Zr2TiSnO8 (I-4m2)

This crystal was built from ZrSiO4 (I41/amd) by replacing Si by Sn, then replacing 50% of the Sn by Ti in an ordered pattern.

Method
Structure relaxed by PBE in the program VASP. Also run on that structure: the hybrid HSEsol (VASP). Relaxed separately: local-orbital LDA+U (SIESTA; U = 3 eV on Ti 3d) and the machine-learned potential SevenNet-0.

Computing times, on virtual CPUs of a shared server
Method | k-points | One run
PBE (VASP) | 6×6×6 | not given
LDA+U (SIESTA) | 6×6×6 | 89 s on 4 CPUs
r2SCAN (VASP) | 6×6×6 | not given
HSEsol (VASP) | 3×3×3 | not given
SevenNet-0 | n/a | under 1 s on 1 CPU
One run is the wall time to compute the 12-atom cell from scratch, at fixed geometry with those k-points, plus any analysis of its bands, orbitals and charges, which differs between methods.

A machine-learned potential finds that this structure, once disturbed, distorts and gains at least 9 meV per atom.

Properties
Band gap (eV): PBE gives 3.34, HSEsol gives 4.87, LDA+U gives 3.35
Formation energy (eV/atom): PBE gives −2.742, SevenNet-0 gives −2.712
Volume per atom (Å³): PBE gives 13.07, LDA+U gives 12.53, SevenNet-0 gives 13.23
Harmonic-mean electron mass (m_e): LDA+U gives 0.796
Mean electronic permittivity: PBE gives 5.06

In PBE the gap is direct; the valence edge is mainly O p.

Stability
At 0 K, PBE finds a vibration that is very soft or unstable.

Structure
The crystal is tetragonal (I-4m2). Its primitive cell in extended XYZ format, in Å:
12
Lattice="-3.4308 3.4308 3.3309 3.4308 -3.4308 3.3309 3.4308 3.4308 -3.3309" pbc="T T T"
O 3.431 2.112 -1.256
O 4.77 0 0.253
O 2.091 0 0.253
O 0 1.319 2.075
O 2.112 3.431 1.256
O 3.431 1.339 3.078
O 3.431 -1.339 3.078
O 1.319 0 4.587
Ti 0 0 3.331
Sn 3.431 0 1.665
Zr 0 0 0
Zr 0 3.431 1.665

Zr has 8 O at 2.11 to 2.46 Å; Ti has 4 O at 1.82 Å; Sn has 4 O at 1.95 Å.